Relaxed structures: InBeN

Films of InBeN with (001) faces were cut to different thicknesses. Each has the bulk's composition, and bare surfaces. The in-plane lattice was held at the bulk's, and all atoms relaxed.

InBeN (Cmce), relaxed in PBEsol:
{"group": "Cmce", "cell": {"a": 10.693, "b": 5.871, "c": 5.028}, "sites": [["Be", "8f", 0, 0.1492, 0.1048], ["In", "8d", 0.1724, 0, 0.5], ["N", "8f", 0, 0.1142, 0.7719]]}

The (001) surface of InBeN (Cmce), 5.0 Å film, relaxed in PBEsol:
12
Lattice="6.0985 -0.0035 0 -2.823 5.1477 0 0 0 17.8062" pbc="T T F"
N -2.215 4.04 6.781
Be -0.129 0.235 6.927
In 2.874 2.13 7.203
In -0.065 3.866 7.203
N -0.411 0.749 8.371
Be -2.424 4.421 8.48
Be -1.013 1.847 9.326
N -1.822 3.322 9.435
In 1.346 1.292 10.604
In 1.462 4.704 10.604
Be -1.54 2.809 10.879
N -0.804 1.466 11.025

The (001) surface of InBeN (Cmce), 7.5 Å film, relaxed in PBEsol:
18
Lattice="6.0985 -0.0035 0 -2.823 5.1477 0 0 0 20.3193" pbc="T T F"
N -2.38 4.339 6.667
Be -0.276 0.503 7.111
In 2.995 2.233 7.088
In -0.218 3.82 7.088
Be -2.413 4.399 8.342
N -0.356 0.648 8.721
N -1.76 3.21 9.09
Be -1.017 1.855 9.555
In 1.654 0.907 10.16
In 1.622 4.237 10.16
Be -1.806 3.293 10.764
N -1.063 1.938 11.229
N -2.467 4.499 11.599
Be -0.41 0.748 11.978
In 3.493 1.325 13.232
In 0.281 2.911 13.232
Be -2.547 4.644 13.209
N -0.443 0.809 13.653

The (001) surface of InBeN (Cmce), 10.1 Å film, relaxed in PBEsol:
24
Lattice="6.0985 -0.0035 0 -2.823 5.1477 0 0 0 22.8323" pbc="T T F"
N -2.356 4.295 6.68
Be -0.254 0.464 7.124
In 3.064 2.157 7.103
In -0.191 3.72 7.103
Be -2.378 4.337 8.34
N -0.325 0.593 8.746
N -1.717 3.131 9.065
Be -0.988 1.802 9.598
In 1.632 0.898 10.096
In 1.641 4.25 10.096
Be -1.807 3.295 10.709
N -1.062 1.937 11.302
N -2.474 4.511 11.53
Be -0.395 0.721 12.123
In 3.053 1.677 12.736
In 0.221 3.471 12.736
Be -2.4 4.376 13.234
N -0.306 0.557 13.767
N -1.737 3.167 14.086
Be -0.967 1.763 14.492
In 1.221 1.146 15.729
Be -1.666 3.038 15.708
In 1.652 4.731 15.729
N -0.944 1.722 16.153
